Relaxed structures: Ta2BP

One point defect at a time was put into Ta2BP: P vacancy; Ta vacancy; P interstitial. The perfect cell has 32 atoms. Its lattice was held, and the atoms relaxed.

Ta2BP (P63/mmc), relaxed in PBEsol:
{"group": "P6_3/mmc", "cell": {"a": 3.31, "c": 11.574}, "sites": [["B", "2a", 0, 0, 0], ["P", "2d", "1/3", "2/3", 0.75], ["Ta", "4f", "1/3", "2/3", 0.1048]]}

A neutral P vacancy in Ta2BP (P63/mmc), 32-atom cell, relaxed in r2SCAN:
{"group": "P-6m2", "cell": {"a": 6.671, "c": 11.593}, "sites": [["B", "2h", "1/3", "2/3", 0.2491], ["B", "6n", 0.3333, 0.1666, 0.2481], ["P", "1f", "2/3", "1/3", 0.5], ["P", "3j", 0.0022, 0.5011, 0], ["P", "3k", 0.1657, 0.3314, 0.5], ["Ta", "2g", 0, 0, 0.3522], ["Ta", "2i", "2/3", "1/3", 0.1446], ["Ta", "6n", 0.0007, 0.5003, 0.355], ["Ta", "6n", 0.17, 0.34, 0.1461]]}

A neutral P vacancy in Ta2BP (P63/mmc), 32-atom cell, relaxed in PBEsol:
{"group": "P-6m2", "cell": {"a": 6.62, "c": 11.574}, "sites": [["B", "2g", 0, 0, 0.2485], ["B", "6n", 0.5, 0, 0.2485], ["P", "1d", "1/3", "2/3", 0.5], ["P", "3j", 0.1654, 0.3308, 0], ["P", "3k", 0.335, 0.1675, 0.5], ["Ta", "2h", "1/3", "2/3", 0.1444], ["Ta", "2i", "2/3", "1/3", 0.3529], ["Ta", "6n", 0.1663, 0.3326, 0.3552], ["Ta", "6n", 0.3287, 0.1643, 0.1457]]}

A neutral Ta vacancy in Ta2BP (P63/mmc), 32-atom cell, relaxed in r2SCAN:
{"group": "P3m1", "cell": {"a": 6.671, "c": 11.593}, "sites": [["B", "1b", "1/3", "2/3", 0.001], ["B", "1b", "1/3", "2/3", 0.5016], ["B", "3d", 0.3355, 0.1677, 0.9984], ["B", "3d", 0.3356, 0.1678, 0.502], ["P", "1a", 0, 0, 0.2502], ["P", "1c", "2/3", "1/3", 0.7483], ["P", "3d", 0.0012, 0.5006, 0.2505], ["P", "3d", 0.1628, 0.3256, 0.7502], ["Ta", "1a", 0, 0, 0.8928], ["Ta", "1c", "2/3", "1/3", 0.1045], ["Ta", "1c", "2/3", "1/3", 0.3923], ["Ta", "3d", 0.0046, 0.5023, 0.893], ["Ta", "3d", 0.1639, 0.3277, 0.3975], ["Ta", "3d", 0.1663, 0.3327, 0.1049], ["Ta", "3d", 0.5005, 0.0011, 0.605]]}

A neutral Ta vacancy in Ta2BP (P63/mmc), 32-atom cell, relaxed in PBEsol:
{"group": "P3m1", "cell": {"a": 6.62, "c": 11.574}, "sites": [["B", "1b", "1/3", "2/3", 0.0003], ["B", "1b", "1/3", "2/3", 0.5016], ["B", "3d", 0.3301, 0.165, 0.5042], ["B", "3d", 0.336, 0.168, 0.9981], ["P", "1a", 0, 0, 0.2504], ["P", "1c", "2/3", "1/3", 0.7486], ["P", "3d", 0.0008, 0.5004, 0.2507], ["P", "3d", 0.1614, 0.3227, 0.7488], ["Ta", "1a", 0, 0, 0.8934], ["Ta", "1c", "2/3", "1/3", 0.1045], ["Ta", "1c", "2/3", "1/3", 0.3932], ["Ta", "3d", 0.0046, 0.5023, 0.8925], ["Ta", "3d", 0.1648, 0.3295, 0.3965], ["Ta", "3d", 0.1664, 0.3329, 0.1048], ["Ta", "3d", 0.5005, 0.0011, 0.6054]]}

A neutral P interstitial in Ta2BP (P63/mmc), 32-atom cell, relaxed in r2SCAN:
{"group": "P3m1", "cell": {"a": 6.671, "c": 11.593}, "sites": [["B", "1c", "2/3", "1/3", 0.2461], ["B", "1c", "2/3", "1/3", 0.4972], ["B", "3d", 0.168, 0.3361, 0.4937], ["B", "3d", 0.1684, 0.3368, 0.9914], ["P", "1a", 0, 0, 0.7353], ["P", "1b", "1/3", "2/3", 0.2485], ["P", "1c", "2/3", "1/3", 0.9856], ["P", "3d", 0.0003, 0.5002, 0.7418], ["P", "3d", 0.3197, 0.1599, 0.2433], ["Ta", "1a", 0, 0, 0.094], ["Ta", "1a", 0, 0, 0.3931], ["Ta", "1b", "1/3", "2/3", 0.5967], ["Ta", "1b", "1/3", "2/3", 0.8853], ["Ta", "3d", 0.0183, 0.5092, 0.0995], ["Ta", "3d", 0.3093, 0.1546, 0.8843], ["Ta", "3d", 0.3348, 0.1674, 0.5957], ["Ta", "3d", 0.5013, 0.0025, 0.3896]]}

A neutral P interstitial in Ta2BP (P63/mmc), 32-atom cell, relaxed in PBEsol:
{"group": "P3m1", "cell": {"a": 6.62, "c": 11.574}, "sites": [["B", "1c", "2/3", "1/3", 0.2451], ["B", "1c", "2/3", "1/3", 0.4965], ["B", "3d", 0.1681, 0.3363, 0.4937], ["B", "3d", 0.1685, 0.337, 0.9915], ["P", "1a", 0, 0, 0.735], ["P", "1b", "1/3", "2/3", 0.2488], ["P", "1c", "2/3", "1/3", 0.986], ["P", "3d", 0, 0.5, 0.7418], ["P", "3d", 0.3174, 0.1587, 0.2434], ["Ta", "1a", 0, 0, 0.094], ["Ta", "1a", 0, 0, 0.3931], ["Ta", "1b", "1/3", "2/3", 0.5971], ["Ta", "1b", "1/3", "2/3", 0.8852], ["Ta", "3d", 0.0171, 0.5086, 0.1002], ["Ta", "3d", 0.3101, 0.1551, 0.8839], ["Ta", "3d", 0.335, 0.1675, 0.596], ["Ta", "3d", 0.5013, 0.0026, 0.3892]]}
